Relaxed structures: W2SSe3

One point defect at a time was put into W2SSe3: Se-on-S antisite; F interstitial. The perfect cell has 36 atoms. Its lattice was held, and the atoms relaxed.

A neutral Se-on-S antisite in W2SSe3 (P-6m2), 36-atom cell, relaxed in PBE+D3(BJ) (GPAW):
{"group": "P31m", "cell": {"a": 5.622, "c": 25.251}, "sites": [["S", "1a", 0, 0, 0.0569], ["S", "2b", "1/3", "2/3", 0.0569], ["S", "2b", "1/3", "2/3", 0.6859], ["Se", "1a", 0, 0, 0.1851], ["Se", "1a", 0, 0, 0.5588], ["Se", "1a", 0, 0, 0.6921], ["Se", "2b", "1/3", "2/3", 0.1851], ["Se", "2b", "1/3", "2/3", 0.5572], ["Se", "3c", 0, 0.6657, 0.806], ["Se", "3c", 0, 0.6666, 0.3043], ["Se", "3c", 0, 0.6668, 0.4387], ["Se", "3c", 0, 0.667, 0.9403], ["W", "1a", 0, 0, 0.3714], ["W", "1a", 0, 0, 0.873], ["W", "2b", "1/3", "2/3", 0.3715], ["W", "2b", "1/3", "2/3", 0.8732], ["W", "3c", 0, 0.6625, 0.6252], ["W", "3c", 0, 0.6667, 0.1175]]}

A neutral F interstitial in W2SSe3 (P-6m2), 36-atom cell, relaxed in PBE+D3(BJ) (GPAW):
{"group": "P-62m", "cell": {"a": 5.622, "c": 25.251}, "sites": [["F", "1a", 0, 0, 0], ["S", "6i", 0, 0.6666, 0.317], ["Se", "6i", 0, 0.3333, 0.4328], ["Se", "6i", 0, 0.3355, 0.0712], ["Se", "6i", 0, 0.6667, 0.1888], ["W", "3f", 0, 0.6344, 0], ["W", "3g", 0, 0.6667, 0.5], ["W", "6i", 0, 0.3332, 0.2564]]}
